Relaxed structures: TiNbGe2

The amount of Ta in TiNbGe2 was varied, by putting it in place of one Ti atom in cells of 32 and 16 atoms. In each cell the atoms and the lattice relaxed.

Ta substituting for Ti in TiNbGe2 (Cmmm), 12.5% Ta, relaxed in r2SCAN (VASP):
{"group": "Fmmm", "cell": {"a": 9.515, "b": 14.528, "c": 15.232}, "sites": [["Ge", "16j", 0.25, 0.25, 0.1214], ["Ge", "16m", 0, 0.1246, 0.3781], ["Ge", "16m", 0, 0.1266, 0.1226], ["Ge", "16n", 0.2482, 0, 0.3782], ["Nb", "8c", 0, 0.25, 0.25], ["Nb", "8i", 0, 0, 0.249], ["Nb", "16k", 0.25, 0.125, 0.25], ["Ta", "4a", 0, 0, 0], ["Ti", "4b", 0, 0, 0.5], ["Ti", "8h", 0, 0.2495, 0.5], ["Ti", "16o", 0.2492, 0.1245, 0]]}

Ta substituting for Ti in TiNbGe2 (Cmmm), 12.5% Ta, relaxed in PBEsol (VASP):
{"group": "Fmmm", "cell": {"a": 9.398, "b": 14.379, "c": 15.229}, "sites": [["Ge", "16j", 0.25, 0.25, 0.1212], ["Ge", "16m", 0, 0.1247, 0.3784], ["Ge", "16m", 0, 0.1267, 0.1226], ["Ge", "16n", 0.2481, 0, 0.3784], ["Nb", "8c", 0, 0.25, 0.25], ["Nb", "8i", 0, 0, 0.2491], ["Nb", "16k", 0.25, 0.1251, 0.25], ["Ta", "4a", 0, 0, 0], ["Ti", "4b", 0, 0, 0.5], ["Ti", "8h", 0, 0.2496, 0.5], ["Ti", "16o", 0.2494, 0.1246, 0]]}

Ta substituting for Ti in TiNbGe2 (Cmmm), 25% Ta, relaxed in r2SCAN (VASP):
{"group": "Fmmm", "cell": {"a": 7.262, "b": 9.55, "c": 15.223}, "sites": [["Ge", "16m", 0, 0.2495, 0.1217], ["Ge", "16n", 0.2462, 0, 0.3769], ["Nb", "8f", 0.25, 0.25, 0.25], ["Nb", "8i", 0, 0, 0.2486], ["Ta", "4a", 0, 0, 0], ["Ti", "4b", 0, 0, 0.5], ["Ti", "8e", 0.25, 0.25, 0]]}

Ta substituting for Ti in TiNbGe2 (Cmmm), 25% Ta, relaxed in PBEsol (VASP):
{"group": "Fmmm", "cell": {"a": 7.187, "b": 9.435, "c": 15.231}, "sites": [["Ge", "16m", 0, 0.2497, 0.1216], ["Ge", "16n", 0.2457, 0, 0.377], ["Nb", "8f", 0.25, 0.25, 0.25], ["Nb", "8i", 0, 0, 0.2484], ["Ta", "4a", 0, 0, 0], ["Ti", "4b", 0, 0, 0.5], ["Ti", "8e", 0.25, 0.25, 0]]}
